Relaxed structures: As2O3

Sheets with different numbers of (010) layers were taken from layered As2O3, stacked as in the bulk. Each sheet stands free in vacuum, and its atoms and in-plane lattice relaxed.

As2O3 (P21/c), relaxed in PBE+D3(BJ) (VASP):
{"group": "P2_1/c", "cell": {"a": 4.529, "b": 12.799, "c": 6.74, "beta": 126.86}, "sites": [["As", "4e", 0.2299, 0.0959, 0.2726], ["As", "4e", 0.3686, 0.1482, 0.8685], ["O", "4e", 0.1598, 0.6391, 0.5366], ["O", "4e", 0.3809, 0.2151, 0.4527], ["O", "4e", 0.4727, 0.5967, 0.3259]]}
